Relaxed structures: InScAl2O6

Films of InScAl2O6 with (001) faces were cut to different thicknesses. Each has the bulk's composition, and bare surfaces. Indices refer to the conventional cell of the ordered crystal (P21/c). The in-plane lattice was held at the bulk's, and all atoms relaxed.

The (001) surface of InScAl2O6 (P21/c), 5.1 Å film, relaxed in PBE:
20
Lattice="5.1365 0 0 0 8.5109 0 0 0 17.4129" pbc="T T F"
O 3.802 2.94 6.502
O 2.998 0.012 6.824
O 4.341 6.407 7.014
Al 2.803 1.776 7.32
In 4.881 4.445 7.448
Sc 4.928 8.463 7.48
Al 2.735 6.776 7.826
O 1.932 5.097 7.905
O 1.126 1.721 7.968
O 1.273 7.595 8.615
O 3.841 1.359 8.798
O 3.694 7.233 9.445
O 4.501 3.857 9.508
Al 0.167 2.178 9.587
Sc 2.36 0.491 9.933
In 2.312 4.509 9.965
Al 0.235 7.178 10.093
O 1.773 2.547 10.399
O 0.43 0.431 10.588
O 1.234 6.014 10.911

The (001) surface of InScAl2O6 (P21/c), 7.7 Å film, relaxed in PBE:
30
Lattice="5.1365 0 0 0 8.5109 0 0 0 19.9878" pbc="T T F"
O 0.747 1.708 6.632
O 3.421 2.92 6.669
O 2.91 8.39 6.804
Sc 4.89 0.1 7.343
Al 2.378 1.694 7.29
In 0.02 3.683 7.424
O 1.667 5.101 7.698
Al 2.444 6.744 7.678
O 4.056 6.563 8.362
O 1.243 7.664 8.613
O 4.281 0.889 8.992
O 1.691 2.035 9.096
O 4.349 3.6 9.43
Al 5.112 6.963 9.853
Sc 2.568 0.295 9.994
In 2.568 4.551 9.994
Al 0.024 2.138 10.135
O 0.787 5.501 10.558
O 3.445 7.067 10.892
O 0.856 8.213 10.996
O 3.894 1.438 11.375
O 1.08 2.539 11.626
Al 2.693 2.357 12.31
O 3.47 4.001 12.29
Sc 0.247 0.49 12.645
In 5.116 5.419 12.564
Al 2.758 7.408 12.698
O 2.227 0.712 13.184
O 1.715 6.182 13.319
O 4.389 7.393 13.356

The (001) surface of InScAl2O6 (P21/c), 10.3 Å film, relaxed in PBE:
40
Lattice="5.1365 0 0 0 8.5109 0 0 0 22.5627" pbc="T T F"
O 3.471 2.78 6.128
O 0.718 1.273 6.318
Al 2.404 1.548 6.683
O 3.061 8.337 6.807
In 5.009 3.037 7.409
Sc 4.93 0.039 7.609
O 1.918 5.306 7.603
Al 2.583 6.896 7.836
O 1.889 2.32 8.372
O 4.092 6.897 8.774
O 1.353 7.809 8.76
O 4.411 1.333 9.021
O 4.495 3.905 9.312
In 2.364 4.251 9.338
Sc 2.297 0.892 9.857
Al 0.181 6.85 10.076
Al 4.788 2.564 10.557
O 1.415 5.636 10.648
O 1.432 2.463 10.998
O 1.122 8.056 11.194
O 3.691 1.193 11.369
O 4 6.787 11.565
O 3.984 3.613 11.915
Al 2.22 6.685 12.005
Al 2.75 2.399 12.487
Sc 4.865 8.357 12.706
In 4.932 4.998 13.225
O 1.927 5.344 13.25
O 1.843 7.916 13.542
O 3.921 1.44 13.802
O 1.524 2.352 13.789
O 4.457 6.929 14.191
Al 0.014 2.353 14.727
Sc 2.362 0.699 14.953
O 4.487 3.943 14.96
In 2.441 6.212 15.154
O 0.493 0.913 15.755
Al 4.973 7.702 15.88
O 3.286 7.976 16.245
O 0.903 6.469 16.435
